Relaxed structures: Ga4AlP2Sb3

In Ga4AlP2Sb3, a fraction x of the Sb atoms was replaced by Bi. Every composition used one cell of 10 atoms with 3 of these sites, and the atoms and the lattice relaxed.

Ga4AlP2Sb3 (Cm), relaxed in PBEsol (our DFT code):
{"group": "Cm", "cell": {"a": 13.651, "b": 4.137, "c": 10.134, "beta": 119.54}, "sites": [["Al", "2a", 0.0968, 0.5, 0.4218], ["Ga", "2a", 0.0078, 0, 0.0001], ["Ga", "2a", 0.2004, 0, 0.7815], ["Ga", "2a", 0.3172, 0.5, 0.2217], ["Ga", "2a", 0.3791, 0, 0.5746], ["P", "2a", 0.1928, 0, 0.5429], ["P", "2a", 0.4027, 0, 0.3562], ["Sb", "2a", 0.1087, 0.5, 0.1674], ["Sb", "2a", 0.3019, 0.5, 0.9509], ["Sb", "2a", 0.4925, 0.5, 0.7329]]}

Ga4AlP2Sb3 (Cm), relaxed in MS-B86bl (VASP):
{"group": "Cm", "cell": {"a": 13.771, "b": 4.166, "c": 10.231, "beta": 119.58}, "sites": [["Al", "2a", 0.0968, 0.5, 0.4218], ["Ga", "2a", 0.0071, 0, 0.9996], ["Ga", "2a", 0.2016, 0, 0.7832], ["Ga", "2a", 0.3167, 0.5, 0.2194], ["Ga", "2a", 0.3783, 0, 0.5746], ["P", "2a", 0.1924, 0, 0.5438], ["P", "2a", 0.4031, 0, 0.3565], ["Sb", "2a", 0.1085, 0.5, 0.1668], ["Sb", "2a", 0.3025, 0.5, 0.951], ["Sb", "2a", 0.493, 0.5, 0.7334]]}

Ga4AlP2Sb3 (Cm), relaxed in HSE06 (our DFT code):
{"group": "Cm", "cell": {"a": 13.711, "b": 4.151, "c": 10.179, "beta": 119.52}, "sites": [["Al", "2a", 0.097, 0.5, 0.4209], ["Ga", "2a", 0.0075, 0, 0.0005], ["Ga", "2a", 0.2, 0, 0.7815], ["Ga", "2a", 0.3169, 0.5, 0.2212], ["Ga", "2a", 0.3797, 0, 0.5752], ["P", "2a", 0.1927, 0, 0.5428], ["P", "2a", 0.4033, 0, 0.3564], ["Sb", "2a", 0.1086, 0.5, 0.1672], ["Sb", "2a", 0.3018, 0.5, 0.9506], ["Sb", "2a", 0.4925, 0.5, 0.7337]]}

Ga4AlP2Sb3 (Cm), relaxed in HSE12s (our DFT code):
{"group": "Cm", "cell": {"a": 13.701, "b": 4.148, "c": 10.171, "beta": 119.52}, "sites": [["Al", "2a", 0.403, 0, 0.5792], ["Ga", "2a", 0.1204, 0.5, 0.4248], ["Ga", "2a", 0.1831, 0, 0.7788], ["Ga", "2a", 0.3, 0.5, 0.2185], ["Ga", "2a", 0.4925, 0.5, 0.9994], ["P", "2a", 0.0966, 0.5, 0.6436], ["P", "2a", 0.3074, 0.5, 0.4572], ["Sb", "2a", 0.0075, 0, 0.2663], ["Sb", "2a", 0.1982, 0, 0.0494], ["Sb", "2a", 0.3913, 0, 0.8328]]}

Ga4AlP2BiSb2 (Cm), relaxed in PBEsol (our DFT code):
{"group": "Cm", "cell": {"a": 13.731, "b": 4.162, "c": 10.205, "beta": 119.49}, "sites": [["Al", "2a", 0.4021, 0, 0.5714], ["Bi", "2a", 0.3912, 0, 0.8316], ["Ga", "2a", 0.1218, 0.5, 0.4271], ["Ga", "2a", 0.1785, 0, 0.7772], ["Ga", "2a", 0.3001, 0.5, 0.2171], ["Ga", "2a", 0.4961, 0.5, 0.0079], ["P", "2a", 0.096, 0.5, 0.6426], ["P", "2a", 0.3062, 0.5, 0.4538], ["Sb", "2a", 0.0089, 0, 0.2715], ["Sb", "2a", 0.1991, 0, 0.0498]]}

Ga4AlP2BiSb2 (Cm), relaxed in MS-B86bl (VASP):
{"group": "Cm", "cell": {"a": 13.861, "b": 4.19, "c": 10.314, "beta": 119.62}, "sites": [["Al", "2a", 0.0979, 0.5, 0.4281], ["Bi", "2a", 0.1071, 0.5, 0.1665], ["Ga", "2a", 0.0032, 0, 0.9898], ["Ga", "2a", 0.2022, 0, 0.7864], ["Ga", "2a", 0.3185, 0.5, 0.2203], ["Ga", "2a", 0.3784, 0, 0.5736], ["P", "2a", 0.1939, 0, 0.5477], ["P", "2a", 0.4041, 0, 0.3573], ["Sb", "2a", 0.3023, 0.5, 0.9516], ["Sb", "2a", 0.4924, 0.5, 0.7288]]}

Ga4AlP2BiSb2 (Cm), relaxed in HSE06 (our DFT code):
{"group": "Cm", "cell": {"a": 13.787, "b": 4.175, "c": 10.247, "beta": 119.49}, "sites": [["Al", "2a", 0.0979, 0.5, 0.427], ["Bi", "2a", 0.1087, 0.5, 0.1681], ["Ga", "2a", 0.0038, 0, 0.9932], ["Ga", "2a", 0.1996, 0, 0.7828], ["Ga", "2a", 0.3208, 0.5, 0.2221], ["Ga", "2a", 0.3789, 0, 0.5738], ["P", "2a", 0.1936, 0, 0.5458], ["P", "2a", 0.4046, 0, 0.3575], ["Sb", "2a", 0.3009, 0.5, 0.9499], ["Sb", "2a", 0.4913, 0.5, 0.7298]]}

Ga4AlP2BiSb2 (Cm), relaxed in HSE12s (our DFT code):
{"group": "Cm", "cell": {"a": 13.777, "b": 4.171, "c": 10.239, "beta": 119.49}, "sites": [["Al", "2a", 0.4021, 0, 0.5731], ["Bi", "2a", 0.3912, 0, 0.8319], ["Ga", "2a", 0.1212, 0.5, 0.4262], ["Ga", "2a", 0.1791, 0, 0.7779], ["Ga", "2a", 0.3005, 0.5, 0.2173], ["Ga", "2a", 0.4962, 0.5, 0.0067], ["P", "2a", 0.0954, 0.5, 0.6424], ["P", "2a", 0.3065, 0.5, 0.4542], ["Sb", "2a", 0.0088, 0, 0.2701], ["Sb", "2a", 0.1991, 0, 0.0501]]}

Ga4AlP2Bi2Sb (Cm), relaxed in PBEsol (our DFT code):
{"group": "Cm", "cell": {"a": 13.822, "b": 4.188, "c": 10.271, "beta": 119.41}, "sites": [["Al", "2a", 0.0964, 0.5, 0.4293], ["Bi", "2a", 0.1103, 0.5, 0.1725], ["Bi", "2a", 0.4919, 0.5, 0.729], ["Ga", "2a", 0.0056, 0, 0.9992], ["Ga", "2a", 0.205, 0, 0.7837], ["Ga", "2a", 0.3208, 0.5, 0.2214], ["Ga", "2a", 0.3734, 0, 0.5656], ["P", "2a", 0.1919, 0, 0.5444], ["P", "2a", 0.4027, 0, 0.3542], ["Sb", "2a", 0.3021, 0.5, 0.9509]]}

Ga4AlP2Bi2Sb (Cm), relaxed in HSE06 (our DFT code):
{"group": "Cm", "cell": {"a": 13.874, "b": 4.2, "c": 10.309, "beta": 119.43}, "sites": [["Al", "2a", 0.4034, 0, 0.5724], ["Bi", "2a", 0.0081, 0, 0.2697], ["Bi", "2a", 0.3899, 0, 0.8283], ["Ga", "2a", 0.1254, 0.5, 0.4329], ["Ga", "2a", 0.1799, 0, 0.7793], ["Ga", "2a", 0.2958, 0.5, 0.2165], ["Ga", "2a", 0.4946, 0.5, 0.0002], ["P", "2a", 0.0967, 0.5, 0.6454], ["P", "2a", 0.3081, 0.5, 0.4558], ["Sb", "2a", 0.1981, 0, 0.0496]]}

Ga4AlP2Bi2Sb (Cm), relaxed in HSE12s (our DFT code):
{"group": "Cm", "cell": {"a": 13.862, "b": 4.196, "c": 10.3, "beta": 119.43}, "sites": [["Al", "2a", 0.0966, 0.5, 0.4275], ["Bi", "2a", 0.1101, 0.5, 0.1717], ["Bi", "2a", 0.4919, 0.5, 0.7304], ["Ga", "2a", 0.0054, 0, 0.9999], ["Ga", "2a", 0.2042, 0, 0.7834], ["Ga", "2a", 0.3202, 0.5, 0.2207], ["Ga", "2a", 0.3746, 0, 0.5672], ["P", "2a", 0.1919, 0, 0.5442], ["P", "2a", 0.4034, 0, 0.3546], ["Sb", "2a", 0.3019, 0.5, 0.9504]]}

Ga4AlP2Bi3 (Cm), relaxed in PBEsol (our DFT code):
{"group": "Cm", "cell": {"a": 13.884, "b": 4.215, "c": 10.366, "beta": 119.28}, "sites": [["Al", "2a", 0.0959, 0.5, 0.4273], ["Bi", "2a", 0.1105, 0.5, 0.1725], ["Bi", "2a", 0.3014, 0.5, 0.952], ["Bi", "2a", 0.4911, 0.5, 0.7285], ["Ga", "2a", 0.0094, 0, 0.9995], ["Ga", "2a", 0.2013, 0, 0.7747], ["Ga", "2a", 0.3224, 0.5, 0.23], ["Ga", "2a", 0.3734, 0, 0.5674], ["P", "2a", 0.1905, 0, 0.5392], ["P", "2a", 0.4042, 0, 0.359]]}

Ga4AlP2Bi3 (Cm), relaxed in HSE06 (our DFT code):
{"group": "Cm", "cell": {"a": 13.941, "b": 4.226, "c": 10.396, "beta": 119.33}, "sites": [["Al", "2a", 0.0961, 0.5, 0.4258], ["Bi", "2a", 0.1104, 0.5, 0.1719], ["Bi", "2a", 0.3015, 0.5, 0.9513], ["Bi", "2a", 0.491, 0.5, 0.7296], ["Ga", "2a", 0.0091, 0, 0.0002], ["Ga", "2a", 0.2006, 0, 0.7756], ["Ga", "2a", 0.3214, 0.5, 0.2282], ["Ga", "2a", 0.3745, 0, 0.5688], ["P", "2a", 0.1906, 0, 0.5398], ["P", "2a", 0.4047, 0, 0.3588]]}

Ga4AlP2Bi3 (Cm), relaxed in HSE12s (our DFT code):
{"group": "Cm", "cell": {"a": 13.928, "b": 4.223, "c": 10.385, "beta": 119.33}, "sites": [["Al", "2a", 0.0961, 0.5, 0.4257], ["Bi", "2a", 0.1105, 0.5, 0.1719], ["Bi", "2a", 0.3015, 0.5, 0.9513], ["Bi", "2a", 0.491, 0.5, 0.7296], ["Ga", "2a", 0.0091, 0, 0.0003], ["Ga", "2a", 0.2006, 0, 0.7757], ["Ga", "2a", 0.3214, 0.5, 0.2281], ["Ga", "2a", 0.3745, 0, 0.5688], ["P", "2a", 0.1906, 0, 0.5399], ["P", "2a", 0.4048, 0, 0.3588]]}
